Trigonal CsCaLaBr6 from first principles

CsCaLaBr6 was derived from CsCaBiBr6 (P312) by replacing Bi by La.

Method
Our DFT code relaxed the cell in r2SCAN, with our DFT code's soft PAW datasets, plane waves to 500 eV, Gaussian smearing of 0.02 eV. That geometry also served for the hybrid HSE06 (VASP). A copy was also relaxed with PBEsol (our DFT code) and the machine-learned potential MACE-MPA-0.

Computing times, on virtual CPUs of a shared AMD EPYC server
Method | k-points | One run
r2SCAN (our DFT code) | 4×4×3 | 43 s on 1 CPU
PBEsol (our DFT code) | 4×4×3 | 25 s on 1 CPU
MS2 (GPAW) | 4×4×3 | not given
TASK (GPAW) | 4×4×3 | not given
TPSSh (VASP) | 2×2×2 | not given
HSE06 (VASP) | 2×2×2 | not given
HSE06+BSE (VASP) | 4×4×3 | not given
MACE-MPA-0 | n/a | under 1 s on 1 CPU
One run is the wall time to compute the 9-atom cell from scratch, at fixed geometry with those k-points, plus any analysis of its bands, orbitals and charges, which differs between methods. The time of a method with +BSE in its name includes its semilocal bands and screening, but not the run whose gap it borrows.

The formation energy's elemental references include the Br2 molecule.

Structure
data_CsCaLaBr6
_symmetry_space_group_name_H-M 'P312'
_symmetry_Int_Tables_number 149
_cell_length_a 7.647
_cell_length_b 7.647
_cell_length_c 7.854
_cell_angle_alpha 90
_cell_angle_beta 90
_cell_angle_gamma 120
loop_
_atom_site_label
_atom_site_fract_x
_atom_site_fract_y
_atom_site_fract_z
Ca1 0.3333 0.6667 0.5
Br1 0.0051 0.6253 0.2862
Cs1 0 0 0
La1 0.6667 0.3333 0.5

Cs has 6 Br at 3.66 Å; Ca has 6 Br at 2.90 Å; La has 6 Br at 2.95 Å.

Stability
At 0 K, r2SCAN finds a vibration that is very soft or unstable.

Properties
Band gap (eV): r2SCAN gives 4.59, HSE06 gives 5.90, PBEsol gives 4.17
Formation energy (eV/atom): r2SCAN gives −2.370, PBEsol gives −2.123, MACE-MPA-0 gives −2.185
Volume per atom (Å³): r2SCAN gives 44.19, PBEsol gives 42.50, MACE-MPA-0 gives 46.79
Bulk modulus (GPa): PBEsol gives 9, MACE-MPA-0 gives 9
Mean electronic permittivity: r2SCAN gives 2.63, PBEsol gives 2.84
Shear modulus (GPa): PBEsol gives 4, MACE-MPA-0 gives 3

In r2SCAN the valence edge is mainly Br p; the conduction edge is mainly La f.